Hf2ZrS2Se4 (C2/m)

The starting structure is that of HfSe2 (P-3m1), with 1/3 of the Hf replaced by Zr and 1/3 of the Se replaced by S in one ordered arrangement.

Structure relaxed by HSE06+D3 in the program VASP. Relaxed separately: r2SCAN+D3(BJ) (our DFT code) and the machine-learned potential MACE-MPA-0+D3(BJ).

Computing times, on virtual CPUs of a shared AMD EPYC server
Method | k-points | One run
HSE06+D3 (VASP) | 4×4×2 | not given
r2SCAN+D3(BJ) (our DFT code) | 7×7×3 | 82 s on 1 CPU
GLLB-SC (GPAW) | 7×7×3 | not given
MACE-MPA-0+D3(BJ) | n/a | under 1 s on 1 CPU
One run is the wall time to compute the 9-atom cell from scratch, at fixed geometry with those k-points, plus any analysis of its bands, orbitals and charges, which differs between methods. Semilocal runs correct the energies, forces and stresses of HSE06+D3 (VASP) for a coarse k-mesh, and a single run's time leaves them out.

The formation energy's elemental references include the S8 molecule. HSE06+D3 (VASP): In tests on layered crystals, this functional mostly had a layer's own lattice within 1%, but put the layers 2 to 3% too far apart. The HSE06+D3 k-mesh is coarse, which can put its gap about 0.05 eV off.

The crystal is monoclinic (C2/m). Its primitive cell in fractional coordinates:
a, b, c = 3.709, 7.298, 8.931 Å; α, β, γ = 106.42°, 90°, 104.72°
S 0.8524 0.7049 0.481
S 0.1476 0.2951 0.519
Se 0.804 0.608 0.8596
Se 0.196 0.392 0.1404
Se 0.4744 0.9489 0.2009
Se 0.5256 0.0511 0.7991
Zr 0 0 0
Hf 0.6689 0.3378 0.3385
Hf 0.3311 0.6622 0.6615

At 0 K, rVV10 in our DFT code finds no imaginary vibration at the zone centre.

Band gap (eV): HSE06+D3 gives 1.26, r2SCAN+D3(BJ) gives 0.88
Formation energy (eV/atom): r2SCAN+D3(BJ) gives −1.671, MACE-MPA-0+D3(BJ) gives −1.480
Volume per atom (Å³): HSE06+D3 gives 24.84, r2SCAN+D3(BJ) gives 24.45, MACE-MPA-0+D3(BJ) gives 23.29
Bulk modulus (GPa): MACE-MPA-0+D3(BJ) gives 35
Harmonic-mean hole mass (m_e): HSE06+D3 gives 0.30, r2SCAN+D3(BJ) gives 0.40

In HSE06+D3 the gap is indirect; the valence edge is mainly Se p; the conduction edge is mainly Hf d and Zr d. LDA in the program VASP disagrees on the band gap, giving 0.43 eV. rVV10 in our DFT code disagrees on the band gap, giving 0.51 eV.